Crystal record: Hf4Rh4Sb3As (P-43m)

Hf4Rh4Sb3As was built from TiRhAs (F-43m) by replacing 75% of the As by P in an ordered pattern, then replacing P by Sb, then replacing Ti by Hf.

VASP relaxed the cell in HSE06, with PBE PAW potentials (As, Rh_pv, Sb_GW, Hf_pv), a 450 eV cutoff, Gaussian smearing of 0.02 eV, 25% exact exchange screened at 0.2 1/Å, and energies, forces and stresses corrected to twice the k-points along each axis by r2SCAN's change. A copy was also relaxed with r2SCAN (VASP), the machine-learned potential SevenNet-l3i5 and LAK (VASP).

Computing times, on virtual CPUs of a shared AMD EPYC server
Method | k-points | One run
HSE06 (VASP) | 3×3×3 | not given
r2SCAN (VASP) | 4×4×4 | not given
LAK (VASP) | 4×4×4 | not given
TASK (GPAW) | 4×4×4 | 11 min on 8 CPUs
M06-SX (VASP) | 2×2×2 | not given
SevenNet-l3i5 | n/a | under 1 s on 1 CPU
One run is the wall time to compute the 12-atom cell from scratch, at fixed geometry with those k-points, plus any analysis of its bands, orbitals and charges, which differs between methods. Semilocal runs correct the energies, forces and stresses of HSE06 (VASP) for a coarse k-mesh, and a single run's time leaves them out.

Spin-orbit coupling is left out of the properties listed below, though the crystal holds Sb. The HSE06 k-mesh is coarse, which can put its gap about 0.05 eV off.

Property | HSE06 | r2SCAN | SevenNet-l3i5 | LAK
Band gap (eV) | 1.49 | 1.23 | n/a | 1.31
Formation energy (eV/atom) | −1.219 | −1.057 | −0.921 | −0.981
Volume per atom (Å³) | 19.67 | 19.92 | 20.55 | 20.65
Bulk modulus (GPa) | n/a | n/a | 144 | n/a
Harmonic-mean electron mass (m_e) | 0.319 | n/a | n/a | n/a
Harmonic-mean hole mass (m_e) | 0.31 | 0.32 | n/a | 0.31

In HSE06 the gap is indirect; the valence edge is mainly Hf d.

At 0 K, PBEsol in the program VASP finds no imaginary vibration at the zone centre.

{"space_group": "P-43m (No. 215)", "abc_angstrom": [6.18, 6.18, 6.18], "angles": [90, 90, 90], "sites": [["Hf", "3d", 0, 0, 0.5], ["Hf", "1b", 0.5, 0.5, 0.5], ["Sb", "3c", 0, 0.5, 0.5], ["As", "1a", 0, 0, 0], ["Rh", "4e", 0.2467, 0.2467, 0.7533]]}